Crystal record: CoRu (P4/nmm)

CoRu was derived from CoFe (P4/nmm; itself made from Fe by substitution) by replacing Fe by Ru.

How was it computed?
We optimised the atoms and lattice with plane-wave PBEsol in VASP, keeping the symmetry. For comparison we relaxed it with the machine-learned potential PET-OMat-S.

Computing times, on virtual CPUs of a shared server
Method | k-points | One run
PBEsol (VASP) | 17×17×6 | not given
r2SCAN (GPAW) | 17×17×6 | 8 min on 8 CPUs
PET-OMat-S | n/a | under 1 s on 1 CPU
One run is the wall time to compute the 4-atom cell from scratch, at fixed geometry with those k-points, plus any analysis of its bands, orbitals and charges, which differs between methods.

The plasma energy is the unscreened one, from the bands' slopes on the Fermi surface, which was sampled on a fine grid of its own, and not on the k-mesh. It is not the plasmon's energy, which is shifted by transitions between bands. Among metals that have been measured, Drude fits to optical data mostly come within 10% of such values for simple and noble metals. They are up to about 40% lower for transition metals and their compounds, and lower still for strongly correlated ones. The mean over directions is a root mean square. Bulk CoRu was computed with parallel spins. At its relaxed geometry under PBEsol, the lower of two antiparallel starts ends within 15 meV per magnetic atom, so the true order is left open.

Where are the atoms?
{"space_group": "P4/nmm (No. 129, origin choice 1)", "abc_angstrom": [2.6, 2.6, 7.031], "angles": [90, 90, 90], "sites": [["Ru", "2c", 0, 0.5, 0.1352], ["Co", "2c", 0.5, 0, 0.3872]]}

What does the calculation predict?
Property | PBEsol | PET-OMat-S
Formation energy (eV/atom) | 0.154 | 0.162
Spin moment per atom (μB) | 0.60 | n/a
Volume per atom (Å³) | 11.88 | 12.39
Drude plasma energy (mean over directions), in eV | 7.43 | n/a

It has no band gap in PBEsol, and the states at the Fermi level are mainly Co d and Ru d. r2SCAN in the program GPAW disagrees on the spin moment per atom, giving 1.00 μB.

What has been measured?
A sample of this composition has been made, with a cell that fits P63/mmc (Koester and Horn, 1952).

What is known of its stability?
At 0 K, PBEsol finds no imaginary vibration at the zone centre. In PBEsol it is unstable against its elements.